Relaxed structures: Sr3Zn3Ga

In Sr3Zn3Ga, one Zn atom in 12 (next to 2 Zn) was replaced by Al, Cu or Hg. All runs used one cell of 28 atoms, in which the atoms and the lattice relaxed.

Sr3Zn3Ga (P-1), relaxed in r2SCAN:
{"group": "P-1", "cell": {"a": 4.663, "b": 6.088, "c": 15.039, "alpha": 86.59, "beta": 81.29, "gamma": 67.51}, "sites": [["Ga", "2i", 0.2465, 0.1152, 0.3921], ["Sr", "2i", 0.0527, 0.29, 0.6049], ["Sr", "2i", 0.1028, 0.714, 0.0791], ["Sr", "2i", 0.2696, 0.6993, 0.7636], ["Zn", "2i", 0.3652, 0.7277, 0.5429], ["Zn", "2i", 0.4051, 0.1069, 0.0791], ["Zn", "2i", 0.4265, 0.9072, 0.2366]]}

Al substituting for Zn (next to 2 Zn) in Sr3Zn3Ga (P-1), 1 in 12, relaxed in r2SCAN:
28
Lattice="-5.643 2.3359 0.0055 5.6424 7.0061 -0.0161 -0.0801 -2.3186 -14.8719" pbc="T T T"
Zn 0.538 0.005 -13.679
Sr -1.687 2.326 -13.681
Zn 0.515 4.687 -13.714
Sr 3.943 4.711 -13.711
Sr -4.001 0.006 -11.352
Sr 1.653 2.356 -11.366
Zn -0.573 4.683 -11.367
Zn -0.563 0.011 -11.344
Ga 0.63 4.681 -9.052
Ga 0.636 0.016 -9.049
Sr -1.655 2.345 -8.996
Sr 3.989 4.685 -8.998
Zn 1.522 2.346 -8.086
Zn 1.517 7.012 -8.097
Zn -1.57 0.012 -6.787
Zn -1.568 4.678 -6.804
Sr -4.041 2.338 -5.882
Sr 1.597 4.679 -5.891
Ga -0.679 2.337 -5.834
Ga -0.696 7.013 -5.831
Zn 0.494 2.336 -3.531
Sr -1.727 4.658 -3.533
Zn 0.468 7.019 -3.529
Sr 3.897 7.026 -3.526
Zn -0.639 2.34 -1.183
Sr -4.048 2.394 -1.169
Sr 1.586 4.615 -1.18
Al -0.668 7.011 -1.182

Al substituting for Zn (next to 2 Zn) in Sr3Zn3Ga (P-1), 1 in 12, relaxed in PBEsol:
28
Lattice="-5.5843 2.3068 -0.0016 5.5849 6.9217 -0.0071 -0.0993 -2.2933 -14.6249" pbc="T T T"
Sr -1.697 2.293 -13.453
Zn 0.501 4.624 -13.475
Sr 3.874 4.653 -13.476
Zn 0.518 0.001 -13.447
Sr -4.011 0.001 -11.168
Sr 1.586 2.324 -11.174
Zn -0.633 4.624 -11.163
Zn -0.627 0.007 -11.143
Sr -1.708 2.314 -8.891
Sr 3.878 4.625 -8.883
Ga 0.558 0.014 -8.838
Ga 0.551 4.622 -8.836
Zn 1.468 2.316 -7.91
Zn 1.464 6.927 -7.919
Zn -1.539 0.01 -6.718
Zn -1.535 4.619 -6.73
Ga -0.625 2.308 -5.799
Ga -0.636 6.926 -5.795
Sr -3.953 2.309 -5.75
Sr 1.63 4.622 -5.746
Zn 0.535 2.306 -3.484
Sr -1.677 4.597 -3.477
Zn 0.512 6.936 -3.485
Sr 3.883 6.946 -3.462
Zn -0.636 2.317 -1.165
Sr -3.994 2.369 -1.155
Sr 1.587 4.557 -1.157
Al -0.655 6.926 -1.169

Cu substituting for Zn (next to 2 Zn) in Sr3Zn3Ga (P-1), 1 in 12, relaxed in r2SCAN:
28
Lattice="-5.617 2.3335 0.0132 5.6129 6.9903 -0.0258 -0.0581 -2.311 -14.7849" pbc="T T T"
Sr -1.68 2.362 -13.656
Sr 3.96 4.648 -13.657
Zn 0.527 4.658 -13.657
Zn 0.529 0.007 -13.633
Sr -3.983 0.006 -11.287
Zn -0.59 0.002 -11.296
Sr 1.617 2.334 -11.312
Zn -0.601 4.663 -11.301
Ga 0.582 0.011 -8.985
Sr -1.694 2.343 -8.952
Ga 0.592 4.669 -9.006
Sr 3.928 4.664 -8.972
Zn 1.47 2.338 -8.026
Zn 1.473 7.003 -8.026
Zn -1.547 0.013 -6.76
Zn -1.559 4.674 -6.755
Sr -3.993 2.346 -5.814
Ga -0.659 2.342 -5.8
Sr 1.613 4.675 -5.843
Ga -0.655 7.006 -5.802
Zn 0.517 2.358 -3.497
Sr -1.691 4.708 -3.457
Zn 0.537 7.002 -3.48
Sr 3.952 6.98 -3.495
Sr -4.021 2.292 -1.163
Zn -0.582 2.348 -1.178
Sr 1.608 4.721 -1.18
Cu -0.52 7.007 -1.174

Cu substituting for Zn (next to 2 Zn) in Sr3Zn3Ga (P-1), 1 in 12, relaxed in PBEsol:
28
Lattice="-5.5688 2.3031 0.0053 5.5646 6.899 -0.0097 -0.0831 -2.2933 -14.5286" pbc="T T T"
Zn 0.511 -0.005 -13.39
Sr -1.695 2.325 -13.423
Zn 0.51 4.587 -13.412
Sr 3.897 4.571 -13.414
Sr -3.995 -0.005 -11.108
Zn -0.651 -0.011 -11.092
Sr 1.553 2.295 -11.115
Zn -0.664 4.592 -11.094
Ga 0.518 0.001 -8.77
Sr -1.74 2.303 -8.838
Ga 0.526 4.599 -8.783
Sr 3.832 4.595 -8.847
Zn 1.438 2.301 -7.85
Zn 1.439 6.905 -7.85
Zn -1.538 0.005 -6.672
Zn -1.548 4.607 -6.665
Ga -0.617 2.306 -5.754
Ga -0.616 6.91 -5.754
Sr -3.92 2.309 -5.672
Sr 1.635 4.611 -5.692
Zn 0.553 2.327 -3.444
Sr -1.655 4.65 -3.384
Zn 0.574 6.909 -3.419
Sr 3.943 6.88 -3.41
Zn -0.59 2.318 -1.16
Sr 1.597 4.661 -1.152
Cu -0.536 6.916 -1.152
Sr -3.983 2.261 -1.147

Hg substituting for Zn (next to 2 Zn) in Sr3Zn3Ga (P-1), 1 in 12, relaxed in r2SCAN:
28
Lattice="-5.6487 2.3259 0.0097 5.646 6.9711 -0.0247 -0.0655 -2.3003 -14.9575" pbc="T T T"
Zn 0.539 0.015 -13.778
Sr -1.686 2.348 -13.761
Sr 3.981 4.664 -13.772
Zn 0.594 4.656 -13.681
Sr -3.997 0.022 -11.402
Zn -0.574 0.017 -11.419
Sr 1.65 2.331 -11.418
Zn -0.578 4.655 -11.388
Ga 0.624 0.014 -9.103
Ga 0.62 4.665 -9.093
Sr 3.974 4.662 -9.071
Sr -1.667 2.336 -9.04
Zn 1.511 2.335 -8.143
Zn 1.505 6.984 -8.147
Zn -1.566 0.013 -6.835
Zn -1.563 4.662 -6.842
Sr -4.03 2.341 -5.923
Ga -0.679 2.334 -5.866
Sr 1.618 4.654 -5.94
Ga -0.676 6.98 -5.913
Zn 0.565 6.982 -3.653
Sr -1.724 4.666 -3.554
Sr 3.95 6.975 -3.577
Zn 0.505 2.34 -3.547
Sr -4.036 2.32 -1.182
Zn -0.619 2.323 -1.184
Sr 1.558 4.664 -1.195
Hg -0.753 6.998 -1.188

Hg substituting for Zn (next to 2 Zn) in Sr3Zn3Ga (P-1), 1 in 12, relaxed in PBEsol:
28
Lattice="-5.5928 2.2982 0.0004 5.59 6.8875 -0.0103 -0.0921 -2.2805 -14.7035" pbc="T T T"
Zn 0.514 0.004 -13.537
Sr -1.703 2.307 -13.523
Sr 3.903 4.603 -13.524
Zn 0.561 4.593 -13.449
Sr -4.015 0.015 -11.215
Zn -0.64 0.009 -11.213
Sr 1.578 2.295 -11.22
Zn -0.644 4.592 -11.183
Ga 0.542 0.008 -8.885
Sr -1.724 2.302 -8.931
Ga 0.539 4.603 -8.874
Sr 3.861 4.6 -8.949
Zn 1.454 2.304 -7.959
Zn 1.451 6.897 -7.963
Zn -1.537 0.009 -6.762
Zn -1.537 4.601 -6.767
Ga -0.625 6.895 -5.866
Sr -3.946 2.311 -5.786
Ga -0.626 2.305 -5.828
Sr 1.647 4.596 -5.79
Zn 0.595 6.9 -3.59
Zn 0.546 2.31 -3.497
Sr -1.677 4.604 -3.496
Sr 3.934 6.897 -3.507
Sr -3.986 2.301 -1.167
Zn -0.619 2.297 -1.167
Sr 1.558 4.6 -1.171
Hg -0.736 6.914 -1.168
